Sr3Ca3Pt3AgAu2 (C2)

This crystal was derived from SrCaPtAu (Amm2) by replacing 33.3% of the Au by Ag in an ordered pattern.

Method
r2SCAN: meta-GGA DFT, gave the structure
PBEsol: plane-wave DFT, relaxed for itself
SevenNet-0: machine-learned potential, relaxed for itself

Computing times, on virtual CPUs of a shared AMD EPYC server
Method | k-points | One run
r2SCAN | 6×5×5 | 2.2 min on 2 CPUs
PBEsol | 6×5×5 | 2.6 min on 1 CPU
r2SCAN+D3(BJ) | 6×5×5 | 89 s on 2 CPUs
HSE06 | 6×5×5 | 1.7 min on 12 CPUs
SevenNet-0 | n/a | under 1 s on 1 CPU
One run is the wall time to compute the 12-atom cell from scratch, at fixed geometry with those k-points, plus any analysis of its bands, orbitals and charges, which differs between methods.

The density of states is a broadened average over interpolated bands, and can be 20% or more from the value at the Fermi level itself.

Structure
The crystal is monoclinic (C2). Its primitive cell in POSCAR format:
Sr3Ca3Pt3AgAu2
1.0
-4.526 -4.1267 0
4.5284 -2.066 5.5772
-4.5284 2.066 5.5772
Ca Sr Pt Ag Au
3 3 3 1 2
Direct
0.8333 0.8905 0.5572
0.1707 0.5538 0.882
0.4959 0.2153 0.2205
0.9999 0.0036 0.9983
0.3333 0.667 0.3337
0.6668 0.3316 0.6703
0.9989 0.2785 0.2788
0.3333 0.9446 0.6112
0.6678 0.6121 0.9452
0.8333 0.5916 0.2583
0.17 0.2666 0.5959
0.4967 0.9292 0.9333

Properties
Property | Method and value
Formation energy (eV/atom) | r2SCAN gives −0.794, PBEsol gives −0.684, SevenNet-0 gives −0.742
Volume per atom (Å³) | r2SCAN gives 26.06, PBEsol gives 25.24, SevenNet-0 gives 26.63
Bulk modulus (GPa) | PBEsol gives 53, SevenNet-0 gives 50
Density of states within 0.4 eV of E_F (states/eV per atom) | r2SCAN gives 0.37, PBEsol gives 0.39
Shear modulus (GPa) | PBEsol gives 23, SevenNet-0 gives 18
Debye temperature from elasticity (K) | PBEsol gives 193, SevenNet-0 gives 171

It has no band gap in r2SCAN. It has none in HSE06 either.

Stability
At 0 K, r2SCAN finds no imaginary vibration at the zone centre.